Relaxed structures: Pt2Ru2GeSi3

Biaxial strain was applied to Pt2Ru2GeSi3 in the (001) plane. Positive strain is tensile. Indices refer to the conventional cell of the ordered crystal (Pm). The atoms and the rest of the lattice relaxed, so that the only stress is the imposed one.

Pt2Ru2GeSi3 (Pm), relaxed in r2SCAN (VASP):
{"group": "Pm", "cell": {"a": 5.668, "b": 3.201, "c": 6.39, "beta": 90.16}, "sites": [["Ge", "1a", 0.6793, 0, 0.9493], ["Pt", "1b", 0.0121, 0.5, 0.7926], ["Pt", "1b", 0.5019, 0.5, 0.6939], ["Ru", "1a", 0.0052, 0, 0.204], ["Ru", "1a", 0.5012, 0, 0.3045], ["Si", "1a", 0.1809, 0, 0.5508], ["Si", "1b", 0.3079, 0.5, 0.0757], ["Si", "1b", 0.8115, 0.5, 0.4292]]}

Pt2Ru2GeSi3 (Pm), relaxed in PBEsol (SIESTA):
{"group": "Pm", "cell": {"a": 5.702, "b": 3.163, "c": 6.402, "beta": 90.17}, "sites": [["Ge", "1a", 0.6802, 0, 0.9502], ["Pt", "1b", 0.0093, 0.5, 0.7959], ["Pt", "1b", 0.4972, 0.5, 0.6903], ["Ru", "1a", 0.0074, 0, 0.2027], ["Ru", "1a", 0.5031, 0, 0.3057], ["Si", "1a", 0.1815, 0, 0.55], ["Si", "1b", 0.3088, 0.5, 0.074], ["Si", "1b", 0.8124, 0.5, 0.4311]]}

Pt2Ru2GeSi3 (Pm), -3% biaxial strain in the (001) plane, relaxed in r2SCAN (VASP):
{"group": "Pm", "cell": {"a": 5.499, "b": 3.104, "c": 6.564, "beta": 90.46}, "sites": [["Ge", "1a", 0.6776, 0, 0.9549], ["Pt", "1b", 0.013, 0.5, 0.79], ["Pt", "1b", 0.5053, 0.5, 0.6945], ["Ru", "1a", 0.0038, 0, 0.2051], ["Ru", "1a", 0.5008, 0, 0.3043], ["Si", "1a", 0.1818, 0, 0.5461], ["Si", "1b", 0.3059, 0.5, 0.0743], ["Si", "1b", 0.8119, 0.5, 0.4308]]}

Pt2Ru2GeSi3 (Pm), -3% biaxial strain in the (001) plane, relaxed in PBE (VASP):
{"group": "Pm", "cell": {"a": 5.54, "b": 3.113, "c": 6.623, "beta": 90.56}, "sites": [["Ge", "1a", 0.6778, 0, 0.9553], ["Pt", "1b", 0.0142, 0.5, 0.7905], ["Pt", "1b", 0.5058, 0.5, 0.6926], ["Ru", "1a", 0.0034, 0, 0.206], ["Ru", "1a", 0.5004, 0, 0.3041], ["Si", "1a", 0.1829, 0, 0.5455], ["Si", "1b", 0.3043, 0.5, 0.075], ["Si", "1b", 0.8113, 0.5, 0.4309]]}

Pt2Ru2GeSi3 (Pm), -3% biaxial strain in the (001) plane, relaxed in PBEsol (SIESTA):
{"group": "Pm", "cell": {"a": 5.531, "b": 3.069, "c": 6.584, "beta": 90.49}, "sites": [["Ge", "1a", 0.6782, 0, 0.9558], ["Pt", "1b", 0.0113, 0.5, 0.7935], ["Pt", "1b", 0.5024, 0.5, 0.6909], ["Ru", "1a", 0.0049, 0, 0.2042], ["Ru", "1a", 0.5017, 0, 0.3053], ["Si", "1a", 0.182, 0, 0.5453], ["Si", "1b", 0.3067, 0.5, 0.0724], ["Si", "1b", 0.8128, 0.5, 0.4327]]}

Pt2Ru2GeSi3 (Pm), -1.5% biaxial strain in the (001) plane, relaxed in r2SCAN (VASP):
{"group": "Pm", "cell": {"a": 5.584, "b": 3.152, "c": 6.475, "beta": 90.3}, "sites": [["Ge", "1a", 0.6785, 0, 0.9523], ["Pt", "1b", 0.0123, 0.5, 0.7912], ["Pt", "1b", 0.5034, 0.5, 0.6945], ["Ru", "1a", 0.0047, 0, 0.2044], ["Ru", "1a", 0.5011, 0, 0.3045], ["Si", "1a", 0.1812, 0, 0.5483], ["Si", "1b", 0.3071, 0.5, 0.0749], ["Si", "1b", 0.8117, 0.5, 0.4299]]}

Pt2Ru2GeSi3 (Pm), -1.5% biaxial strain in the (001) plane, relaxed in PBE (VASP):
{"group": "Pm", "cell": {"a": 5.626, "b": 3.161, "c": 6.529, "beta": 90.38}, "sites": [["Ge", "1a", 0.6788, 0, 0.9527], ["Pt", "1b", 0.013, 0.5, 0.7919], ["Pt", "1b", 0.5032, 0.5, 0.6924], ["Ru", "1a", 0.0047, 0, 0.2052], ["Ru", "1a", 0.5011, 0, 0.3043], ["Si", "1a", 0.1823, 0, 0.5478], ["Si", "1b", 0.3058, 0.5, 0.0755], ["Si", "1b", 0.8112, 0.5, 0.4302]]}

Pt2Ru2GeSi3 (Pm), -1.5% biaxial strain in the (001) plane, relaxed in PBEsol (SIESTA):
{"group": "Pm", "cell": {"a": 5.616, "b": 3.116, "c": 6.489, "beta": 90.32}, "sites": [["Ge", "1a", 0.6792, 0, 0.9531], ["Pt", "1b", 0.01, 0.5, 0.7946], ["Pt", "1b", 0.4995, 0.5, 0.6908], ["Ru", "1a", 0.0064, 0, 0.2033], ["Ru", "1a", 0.5026, 0, 0.3056], ["Si", "1a", 0.1817, 0, 0.5476], ["Si", "1b", 0.3079, 0.5, 0.0731], ["Si", "1b", 0.8127, 0.5, 0.4318]]}

Pt2Ru2GeSi3 (Pm), +1.5% biaxial strain in the (001) plane, relaxed in r2SCAN (VASP):
{"group": "Pm", "cell": {"a": 5.754, "b": 3.248, "c": 6.311, "beta": 90.02}, "sites": [["Ge", "1a", 0.6804, 0, 0.9463], ["Pt", "1b", 0.0125, 0.5, 0.794], ["Pt", "1b", 0.5006, 0.5, 0.6933], ["Ru", "1a", 0.0054, 0, 0.2039], ["Ru", "1a", 0.5009, 0, 0.3043], ["Si", "1a", 0.1808, 0, 0.5532], ["Si", "1b", 0.3084, 0.5, 0.0765], ["Si", "1b", 0.811, 0.5, 0.4286]]}

Pt2Ru2GeSi3 (Pm), +1.5% biaxial strain in the (001) plane, relaxed in PBE (VASP):
{"group": "Pm", "cell": {"a": 5.797, "b": 3.258, "c": 6.357, "beta": 90.04}, "sites": [["Ge", "1a", 0.6812, 0, 0.9466], ["Pt", "1b", 0.0123, 0.5, 0.7948], ["Pt", "1b", 0.499, 0.5, 0.6913], ["Ru", "1a", 0.0061, 0, 0.2046], ["Ru", "1a", 0.5014, 0, 0.3042], ["Si", "1a", 0.1819, 0, 0.5528], ["Si", "1b", 0.3076, 0.5, 0.0767], ["Si", "1b", 0.8105, 0.5, 0.429]]}

Pt2Ru2GeSi3 (Pm), +1.5% biaxial strain in the (001) plane, relaxed in PBEsol (SIESTA):
{"group": "Pm", "cell": {"a": 5.787, "b": 3.211, "c": 6.318, "beta": 90.02}, "sites": [["Ge", "1a", 0.6816, 0, 0.9471], ["Pt", "1b", 0.0091, 0.5, 0.7971], ["Pt", "1b", 0.4948, 0.5, 0.6899], ["Ru", "1a", 0.0082, 0, 0.2024], ["Ru", "1a", 0.5035, 0, 0.3057], ["Si", "1a", 0.1816, 0, 0.5525], ["Si", "1b", 0.3094, 0.5, 0.075], ["Si", "1b", 0.8118, 0.5, 0.4303]]}

Pt2Ru2GeSi3 (Pm), +3% biaxial strain in the (001) plane, relaxed in r2SCAN (VASP):
{"group": "Pm", "cell": {"a": 5.839, "b": 3.296, "c": 6.234, "beta": 90.14}, "sites": [["Ge", "1a", 0.6819, 0, 0.0568], ["Pt", "1b", 0.013, 0.5, 0.2045], ["Pt", "1b", 0.4993, 0.5, 0.3074], ["Ru", "1a", 0.0054, 0, 0.7959], ["Ru", "1a", 0.5002, 0, 0.6962], ["Si", "1a", 0.1809, 0, 0.4444], ["Si", "1b", 0.3089, 0.5, 0.9231], ["Si", "1b", 0.8103, 0.5, 0.5719]]}

Pt2Ru2GeSi3 (Pm), +3% biaxial strain in the (001) plane, relaxed in PBE (VASP):
{"group": "Pm", "cell": {"a": 5.883, "b": 3.306, "c": 6.277, "beta": 90.13}, "sites": [["Ge", "1a", 0.6826, 0, 0.0567], ["Pt", "1b", 0.0126, 0.5, 0.2036], ["Pt", "1b", 0.4974, 0.5, 0.3094], ["Ru", "1a", 0.0063, 0, 0.7953], ["Ru", "1a", 0.5011, 0, 0.6962], ["Si", "1a", 0.1819, 0, 0.4447], ["Si", "1b", 0.3081, 0.5, 0.9224], ["Si", "1b", 0.8099, 0.5, 0.5716]]}

Pt2Ru2GeSi3 (Pm), +3% biaxial strain in the (001) plane, relaxed in PBEsol (SIESTA):
{"group": "Pm", "cell": {"a": 5.873, "b": 3.258, "c": 6.236, "beta": 90.15}, "sites": [["Ge", "1a", 0.6834, 0, 0.0566], ["Pt", "1b", 0.009, 0.5, 0.2014], ["Pt", "1b", 0.4928, 0.5, 0.311], ["Ru", "1a", 0.0086, 0, 0.7974], ["Ru", "1a", 0.5035, 0, 0.6948], ["Si", "1a", 0.182, 0, 0.4447], ["Si", "1b", 0.3095, 0.5, 0.9237], ["Si", "1b", 0.8112, 0.5, 0.5705]]}

Pt2Ru2GeSi3 (Pm), +3% biaxial strain in the (001) plane, other dimensions held, relaxed in r2SCAN (VASP):
{"group": "Pm", "cell": {"a": 5.839, "b": 3.296, "c": 6.391, "beta": 90.16}, "sites": [["Ge", "1a", 0.6807, 0, 0.9453], ["Pt", "1b", 0.0189, 0.5, 0.7931], ["Pt", "1b", 0.5064, 0.5, 0.6921], ["Ru", "1a", 0.0016, 0, 0.2065], ["Ru", "1a", 0.4971, 0, 0.3022], ["Si", "1a", 0.1826, 0, 0.5542], ["Si", "1b", 0.3043, 0.5, 0.0793], ["Si", "1b", 0.8084, 0.5, 0.4273]]}

Pt2Ru2GeSi3 (Pm), +3% biaxial strain in the (001) plane, other dimensions held, relaxed in PBE (VASP):
{"group": "Pm", "cell": {"a": 5.883, "b": 3.306, "c": 6.44, "beta": 90.22}, "sites": [["Ge", "1a", 0.6814, 0, 0.9454], ["Pt", "1b", 0.0188, 0.5, 0.7942], ["Pt", "1b", 0.5046, 0.5, 0.6891], ["Ru", "1a", 0.0024, 0, 0.2075], ["Ru", "1a", 0.4978, 0, 0.3017], ["Si", "1a", 0.1841, 0, 0.5541], ["Si", "1b", 0.3028, 0.5, 0.0804], ["Si", "1b", 0.8079, 0.5, 0.4276]]}

Pt2Ru2GeSi3 (Pm), +3% biaxial strain in the (001) plane, other dimensions held, relaxed in PBEsol (SIESTA):
{"group": "Pm", "cell": {"a": 5.873, "b": 3.258, "c": 6.402, "beta": 90.18}, "sites": [["Ge", "1a", 0.6826, 0, 0.9456], ["Pt", "1b", 0.0137, 0.5, 0.7964], ["Pt", "1b", 0.4987, 0.5, 0.6884], ["Ru", "1a", 0.0054, 0, 0.205], ["Ru", "1a", 0.5007, 0, 0.3038], ["Si", "1a", 0.1841, 0, 0.5539], ["Si", "1b", 0.3055, 0.5, 0.0778], ["Si", "1b", 0.8094, 0.5, 0.4291]]}
